Computed properties of LiTiSn2O6 (I4/m)

LiTiSn2O6 was derived from LiRuPb2O6 (I4/m) by replacing Ru by Ti, then replacing Pb by Sn.

How was it computed?
We optimised the atoms and lattice with plane-wave r2SCAN in VASP, keeping the symmetry. We then ran the hybrid HSE06 (VASP) on the result. For comparison we relaxed it with the machine-learned potential SevenNet-0.

Computing times, on virtual CPUs of a shared Intel Xeon server
Method | k-points | One run
r2SCAN (VASP) | 7×7×7 | 3 min on 2 CPUs
r2SCAN+SOC (VASP) | 7×7×7 | 2.3 min on 16 CPUs
v2-sregTM (VASP) | 7×7×7 | 3 min on 2 CPUs
MS2 (VASP) | 7×7×7 | 4.1 min on 2 CPUs
HSE06 (VASP) | 6×6×6 | 19 min on 16 CPUs
SevenNet-0 | n/a | under 1 s on 1 CPU
One run is the wall time to compute the 10-atom cell from scratch, at fixed geometry with those k-points, plus any analysis of its bands, orbitals and charges, which differs between methods. HSE06 (VASP) takes its exact exchange from every second k-point along each axis.

A machine-learned potential finds that this structure, once disturbed, distorts and gains at least 277 meV per atom. HSE06 tends to make a metal's bands too wide and its moments too large, so a GGA is often nearer to measurement. The density of states is a broadened average over interpolated bands, and can be 20% or more from the value at the Fermi level itself.

Where are the atoms?
The crystal is tetragonal (I4/m). Its primitive cell in extended XYZ format, in Å:
10
Lattice="-2.8097 2.8097 3.5692 2.8097 -2.8097 3.5692 2.8097 2.8097 -3.5692" pbc="T T T"
Li 0 0 0
O 0 0 1.75
O 0 0 5.388
O 0.954 2.015 0
O 1.855 0.795 3.569
O 3.605 0.954 0
O -0.795 1.855 3.569
Ti 0 0 3.569
Sn 0 2.81 1.785
Sn 2.81 0 1.785

What does the calculation predict?
Method | Formation energy (eV/atom) | Volume per atom (Å³) | Density of states at E_F (states/eV per atom)
r2SCAN | −1.874 | 11.27 | 0.24
HSE06 | n/a | n/a | 0.17
SevenNet-0 | −1.761 | 11.84 | n/a

It has no band gap in r2SCAN, and the states at the Fermi level are mainly O p and Sn s. It has none in HSE06 either.

What is known of its stability?
At 0 K, SevenNet-0 finds it unstable, with imaginary vibration at the zone centre (down to 240i cm⁻¹).